Relaxed structures: GdTaO4

In GdTaO4, one Gd atom in 4 was replaced by Na, Nb or W. All runs used one cell of 24 atoms, in which the atoms and the lattice relaxed.

Na substituting for Gd in GdTaO4 (C2/c), 1 in 4, spin-polarized, relaxed in PBEsol:
24
Lattice="-0.2608 -5.4869 -3.9069 -0.2608 5.4869 -3.9069 7.0048 0 0.0404" pbc="T T T"
O 3.976 -0.348 -6.942
Ta 2.17 1.067 -6.822
O 0.364 -0.348 -6.702
O 5.426 3.198 -5.255
O 1.934 -2.296 -5.125
O 2.304 0.269 -5.068
Ta 0.546 -1.078 -4.9
Gd 0.563 4.046 -4.907
Gd 4.039 -1.441 -4.83
O 5.74 0.326 -4.74
O 2.667 3.191 -4.612
O 6.18 -2.289 -4.442
O 3.811 -3.193 -3.26
O 0.119 2.395 -3.292
O 0.623 -0.305 -3.102
Gd 5.934 -4.039 -2.895
Ta 5.934 0.953 -2.895
Na 2.431 1.482 -2.915
O 4.239 -0.305 -2.728
O 1.051 -3.193 -2.57
O 4.744 2.395 -2.538
O 6.128 0.326 -1.049
Ta 4.316 -1.078 -0.93
O 2.559 0.269 -0.762

Na substituting for Gd in GdTaO4 (C2/c), 1 in 4, spin-polarized, relaxed in r2SCAN:
24
Lattice="-0.2674 -5.523 -3.9268 -0.2674 5.523 -3.9268 7.0483 0 0.0495" pbc="T T T"
O 3.993 -0.36 -6.983
Ta 2.175 1.078 -6.853
O 0.357 -0.36 -6.724
O 5.438 3.229 -5.275
O 1.94 -2.287 -5.166
O 2.315 0.281 -5.098
Ta 0.537 -1.084 -4.923
Gd 0.55 4.077 -4.933
Gd 4.068 -1.446 -4.847
O 5.772 0.327 -4.751
O 2.677 3.236 -4.614
O 6.228 -2.294 -4.455
O 3.822 -3.228 -3.276
O 0.086 2.401 -3.293
O 0.619 -0.308 -3.125
Gd 5.967 -4.068 -2.902
Ta 5.967 0.932 -2.902
Na 2.443 1.485 -2.927
O 4.266 -0.308 -2.728
O 1.063 -3.228 -2.577
O 4.799 2.401 -2.56
O 6.162 0.327 -1.052
Ta 4.348 -1.084 -0.93
O 2.57 0.281 -0.755

Nb substituting for Gd in GdTaO4 (C2/c), 1 in 4, spin-polarized, relaxed in PBEsol:
24
Lattice="-0.2156 -5.4145 -3.8389 -0.2156 5.4145 -3.8389 6.9097 0 -0.0354" pbc="T T T"
O 3.959 -0.323 -6.88
Ta 2.214 1.059 -6.731
O 0.469 -0.323 -6.582
O 1.938 -2.344 -5.267
O 5.419 3.102 -5.139
O 2.373 0.357 -4.895
Gd 4.021 -1.428 -4.806
Ta 0.608 -1.085 -4.789
Gd 0.623 3.987 -4.818
O 5.758 0.298 -4.67
O 6.134 -2.312 -4.52
O 2.705 3.071 -4.356
O 3.781 -3.101 -3.207
O 0.426 2.256 -3.219
O 0.832 -0.273 -3.022
Gd 5.884 -3.987 -2.91
Ta 5.884 1.111 -2.91
Nb 2.429 1.484 -2.892
O 4.027 -0.273 -2.762
O 1.078 -3.101 -2.578
O 4.433 2.256 -2.566
O 6.011 0.298 -1.15
Ta 4.251 -1.085 -0.996
O 2.486 0.357 -0.89

Nb substituting for Gd in GdTaO4 (C2/c), 1 in 4, spin-polarized, relaxed in r2SCAN:
24
Lattice="-0.2211 -5.4605 -3.8462 -0.2211 5.4605 -3.8462 6.9847 0 -0.0297" pbc="T T T"
O 4.011 -0.336 -6.907
Ta 2.232 1.081 -6.742
O 0.453 -0.336 -6.577
O 1.96 -2.348 -5.217
O 5.474 3.159 -5.156
O 2.405 0.348 -4.929
Gd 4.063 -1.434 -4.813
Ta 0.613 -1.109 -4.802
Gd 0.622 4.027 -4.825
O 5.796 0.33 -4.664
O 6.197 -2.301 -4.512
O 2.726 3.112 -4.42
O 3.82 -3.155 -3.218
O 0.411 2.277 -3.203
O 0.812 -0.299 -3.048
Gd 5.946 -4.024 -2.911
Ta 5.946 1.135 -2.911
Nb 2.453 1.481 -2.896
O 4.095 -0.299 -2.743
O 1.087 -3.155 -2.574
O 4.496 2.277 -2.588
O 6.095 0.33 -1.157
Ta 4.294 -1.109 -0.99
O 2.502 0.348 -0.862

Nb substituting for Gd in GdTaO4 (C2/c), 1 in 4, spin-polarized, relaxed in HSE06:
24
Lattice="-0.2287 -5.4676 -3.8521 -0.2287 5.4676 -3.8521 6.9654 0 -0.015" pbc="T T T"
O 3.977 -0.336 -6.902
Ta 2.212 1.067 -6.747
O 0.447 -0.336 -6.591
O 1.938 -2.338 -5.223
O 5.445 3.175 -5.154
O 2.373 0.343 -4.927
Gd 4.042 -1.441 -4.811
Ta 0.598 -1.095 -4.809
Gd 0.611 4.026 -4.831
O 5.782 0.333 -4.669
O 6.173 -2.292 -4.503
O 2.714 3.13 -4.419
O 3.797 -3.172 -3.22
O 0.398 2.267 -3.205
O 0.769 -0.308 -3.045
Gd 5.923 -4.018 -2.902
Ta 5.923 1.113 -2.902
Nb 2.44 1.515 -2.895
O 4.112 -0.308 -2.745
O 1.084 -3.172 -2.569
O 4.483 2.267 -2.585
O 6.064 0.333 -1.135
Ta 4.283 -1.095 -0.981
O 2.508 0.343 -0.862

W substituting for Gd in GdTaO4 (C2/c), 1 in 4, spin-polarized, relaxed in PBEsol:
24
Lattice="-0.2445 -5.4986 -3.8134 -0.2445 5.4986 -3.8134 6.9509 0 0.0145" pbc="T T T"
O 3.88 -0.302 -6.75
Ta 2.179 1.059 -6.668
O 0.477 -0.302 -6.586
O 1.907 -2.29 -5.242
O 5.427 3.14 -4.967
Ta 0.518 -1.065 -4.767
Gd 0.584 4.046 -4.782
Gd 4.018 -1.453 -4.741
O 5.772 0.303 -4.683
O 2.285 0.438 -4.743
O 6.126 -2.359 -4.541
O 2.695 3.209 -4.281
O 3.769 -3.17 -3.159
O 0.415 2.168 -3.229
O 0.524 -0.46 -2.962
W 2.423 1.795 -2.855
Gd 5.899 -3.999 -2.847
Ta 5.899 1.028 -2.847
O 4.323 -0.46 -2.747
O 1.078 -3.17 -2.55
O 4.432 2.168 -2.48
O 6.025 0.303 -1.012
O 2.562 0.438 -0.966
Ta 4.328 -1.065 -0.942

W substituting for Gd in GdTaO4 (C2/c), 1 in 4, spin-polarized, relaxed in r2SCAN:
24
Lattice="-0.2561 -5.5355 -3.8307 -0.2561 5.5355 -3.8307 6.9984 0 0.0326" pbc="T T T"
O 3.902 -0.317 -6.786
Ta 2.176 1.077 -6.691
O 0.451 -0.317 -6.597
O 1.917 -2.292 -5.231
O 5.446 3.178 -4.98
Ta 0.509 -1.085 -4.792
O 2.297 0.435 -4.79
Gd 0.577 4.082 -4.806
Gd 4.031 -1.454 -4.746
O 5.792 0.318 -4.671
O 6.161 -2.357 -4.54
O 2.691 3.244 -4.322
O 3.787 -3.209 -3.161
O 0.39 2.183 -3.233
O 0.527 -0.472 -2.997
W 2.432 1.81 -2.861
Gd 5.932 -4.036 -2.844
Ta 5.932 1.041 -2.844
O 4.338 -0.472 -2.724
O 1.078 -3.209 -2.561
O 4.474 2.183 -2.489
O 6.071 0.318 -1.018
Ta 4.356 -1.085 -0.93
O 2.567 0.435 -0.932

W substituting for Gd in GdTaO4 (C2/c), 1 in 4, spin-polarized, relaxed in HSE06:
24
Lattice="-0.2596 -5.5415 -3.8324 -0.2596 5.5415 -3.8324 6.9943 0 0.0393" pbc="T T T"
O 3.891 -0.318 -6.784
Ta 2.169 1.072 -6.692
O 0.447 -0.318 -6.6
O 1.914 -2.282 -5.227
O 5.433 3.196 -4.979
Ta 0.506 -1.077 -4.794
O 2.284 0.429 -4.796
Gd 0.569 4.081 -4.807
Gd 4.027 -1.461 -4.745
O 5.794 0.32 -4.669
O 6.158 -2.346 -4.533
O 2.683 3.26 -4.324
O 3.781 -3.223 -3.161
O 0.381 2.176 -3.224
O 0.515 -0.478 -2.997
W 2.428 1.825 -2.86
Gd 5.925 -4.034 -2.84
Ta 5.925 1.031 -2.84
O 4.341 -0.478 -2.722
O 1.076 -3.223 -2.558
O 4.476 2.176 -2.495
O 6.057 0.32 -1.011
Ta 4.35 -1.077 -0.925
O 2.573 0.429 -0.923
